Relaxed structures: Fe5CoGa2

In Fe5CoGa2, every Ga atom was replaced by Al or Zn. Each began in the structure of Fe5CoGa2, and the atoms and the lattice relaxed within its symmetry.

Fe5CoGa2 (Pbam), spin-polarized, relaxed in r2SCAN (VASP):
{"group": "Pbam", "cell": {"a": 5.157, "b": 10.323, "c": 3.628}, "sites": [["Co", "2c", 0, 0.5, 0], ["Fe", "2a", 0, 0, 0], ["Fe", "4g", 0.0047, 0.2531, 0], ["Fe", "4h", 0.2476, 0.8756, 0.5], ["Ga", "4h", 0.2484, 0.6251, 0.5]]}

Fe5CoAl2 (Pbam), spin-polarized, relaxed in PBEsol (VASP):
{"group": "Pbam", "cell": {"a": 4.952, "b": 9.781, "c": 3.806}, "sites": [["Al", "4h", 0.191, 0.6175, 0.5], ["Co", "2c", 0, 0.5, 0], ["Fe", "2a", 0, 0, 0], ["Fe", "4g", 0.0843, 0.2533, 0], ["Fe", "4h", 0.1873, 0.87, 0.5]]}

Fe5CoZn2 (Pbam), spin-polarized, relaxed in PBEsol (VASP):
{"group": "Pbam", "cell": {"a": 5.07, "b": 10.142, "c": 3.574}, "sites": [["Co", "2c", 0, 0.5, 0], ["Fe", "2a", 0, 0, 0], ["Fe", "4g", 0.011, 0.2526, 0], ["Fe", "4h", 0.244, 0.8754, 0.5], ["Zn", "4h", 0.2434, 0.6242, 0.5]]}

Fe5CoAl2 (Pbam), held on the lattice of Fe5CoGa2, spin-polarized, relaxed in r2SCAN (VASP):
{"group": "Pbam", "cell": {"a": 5.159, "b": 10.325, "c": 3.627}, "sites": [["Al", "4h", 0.2376, 0.6232, 0.5], ["Co", "2c", 0, 0.5, 0], ["Fe", "2a", 0, 0, 0], ["Fe", "4g", 0.0179, 0.2537, 0], ["Fe", "4h", 0.2366, 0.8739, 0.5]]}

Fe5CoAl2 (Pbam), held on the lattice of Fe5CoGa2, spin-polarized, relaxed in PBEsol (VASP):
{"group": "Pbam", "cell": {"a": 5.094, "b": 10.186, "c": 3.572}, "sites": [["Al", "4h", 0.2286, 0.6218, 0.5], ["Co", "2c", 0, 0.5, 0], ["Fe", "2a", 0, 0, 0], ["Fe", "4g", 0.028, 0.2529, 0], ["Fe", "4h", 0.2278, 0.8729, 0.5]]}
